Crystal record: Ba2Au5SbAs2 (P-4m2)

This crystal was derived from Ba2Au5As3 (P-4m2) by replacing 33.3% of the As by Sb in an ordered pattern.

VASP relaxed the cell in r2SCAN, with PBE PAW potentials (As, Sb, Ba_sv_GW, Au), a 520 eV cutoff, Gaussian smearing of 0.1 eV. A copy was also relaxed with PBEsol (GPAW) and the machine-learned potential PET-OMat-S.

Computing times, on virtual CPUs of a shared Intel Xeon server
Method | k-points | One run
r2SCAN (VASP) | 7×7×4 | not given
r2SCAN (GPAW) | 7×7×4 | 2.7 min on 8 CPUs
PBEsol (GPAW) | 7×7×4 | 3.1 min on 2 CPUs
MS0 (VASP) | 7×7×4 | not given
HSE06 (VASP) | 6×6×4 | not given
PET-OMat-S | n/a | under 1 s on 1 CPU
One run is the wall time to compute the 10-atom cell from scratch, at fixed geometry with those k-points, plus any analysis of its bands, orbitals and charges, which differs between methods. HSE06 (VASP) takes its exact exchange from every second k-point along each axis.

A machine-learned potential finds that this structure, once disturbed, distorts and gains at least 14 meV per atom. The density of states is a broadened average over interpolated bands, and can be 20% or more from the value at the Fermi level itself.

The crystal is tetragonal (P-4m2). Its primitive cell in POSCAR format:
Ba2Au5SbAs2
1.0
5.0888 0 0
0 5.0888 0
0 0 9.7419
Sb As Ba Au
1 2 2 5
Direct
0 0 0.5
0 0.5 0.6101
0.5 0 0.3899
0 0.5 0.2364
0.5 0 0.7636
0 0 0
0.5 0.5 0
0.5 0.5 0.5
0 0.5 0.8719
0.5 0 0.1281

Method | Formation energy (eV/atom) | Volume per atom (Å³) | Bulk modulus (GPa) | Density of states within 0.4 eV of E_F (states/eV per atom)
r2SCAN | −0.519 | 25.23 | n/a | 0.29
PBEsol | −0.439 | 24.59 | n/a | 0.33
PET-OMat-S | −0.457 | 26.04 | 58 | n/a

It has no band gap in r2SCAN. It has none in HSE06 either. With 9×9×5 k-points in place of 7×7×4, r2SCAN gives a density of states within 0.4 eV of E_F of 0.32 states/eV per atom.

At 0 K, PET-OMat-S finds it unstable, with imaginary vibration in a supercell of 40 atoms (down to 34i cm⁻¹).